TaHf2S4Se2 (Cm)

TaHf2S4Se2 was modelled from TaMo2S4Se2 (Cm; itself made from MoS2 by substitution) by replacing Mo by Hf.

Our DFT code relaxed the cell in r2SCAN+D3(BJ), with our DFT code's soft PAW datasets, plane waves to 500 eV, Gaussian smearing of 0.1 eV. A copy was also relaxed with the hybrid HSE06+D3(BJ) (our DFT code) and rVV10 (our DFT code).

Computing times, on virtual CPUs of a shared Intel Xeon server
Method | k-points | One run
r2SCAN+D3(BJ) (our DFT code) | 9×5×9 | 3.6 min on 2 CPUs
r2SCAN+D3(BJ) (VASP) | 9×5×9 | not given
rVV10 (our DFT code) | 9×5×9 | 2.1 min on 2 CPUs
r2SCAN-L (VASP) | 9×5×9 | not given
r2SCAN+D3(BJ)-ATM (our DFT code) | 9×5×9 | 2.1 min on 2 CPUs
HSE06+D3(BJ) (our DFT code) | 9×5×9 | 3.3 min on 12 CPUs
One run is the wall time to compute the 9-atom cell from scratch, at fixed geometry with those k-points, plus any analysis of its bands, orbitals and charges, which differs between methods.

The formation energy's elemental references include the S8 molecule. HSE06+D3(BJ) (our DFT code): In tests on layered crystals, this functional made a layer's own lattice about 1% too small, and put the layers about 3% too close. HSE06+D3(BJ) tends to make a metal's bands too wide and its moments too large, so a GGA is often nearer to measurement. The density of states is a broadened average over interpolated bands, and can be 20% or more from the value at the Fermi level itself.

{"space_group": "Cm (No. 8)", "abc_angstrom": [18.211, 3.487, 6.607], "angles": [90, 107.91, 90], "sites": [["S", "2a", 0.1905, 0, 0.7566], ["S", "2a", 0.8622, 0, 0.7498], ["S", "2a", 0.5311, 0, 0.7478], ["S", "2a", 0.586, 0, 0.2428], ["Se", "2a", 0.2467, 0, 0.2622], ["Se", "2a", 0.9199, 0, 0.2669], ["Hf", "2a", 0.0029, 0, 0.9965], ["Hf", "2a", 0.3312, 0, 0.9891], ["Ta", "2a", 0.6634, 0, 0.9942]]}

Property | Method and value
Formation energy (eV/atom) | r2SCAN+D3(BJ) gives −1.383, HSE06+D3(BJ) gives −1.373, rVV10 gives −1.206
Volume per atom (Å³) | r2SCAN+D3(BJ) gives 22.18, HSE06+D3(BJ) gives 20.87, rVV10 gives 22.67
Density of states at E_F (states/eV per atom) | r2SCAN+D3(BJ) gives 0.63, HSE06+D3(BJ) gives 0.38, rVV10 gives 0.66

It has no band gap in r2SCAN+D3(BJ), and the states at the Fermi level are mainly Ta d and Hf d. It has none in HSE06+D3(BJ) either.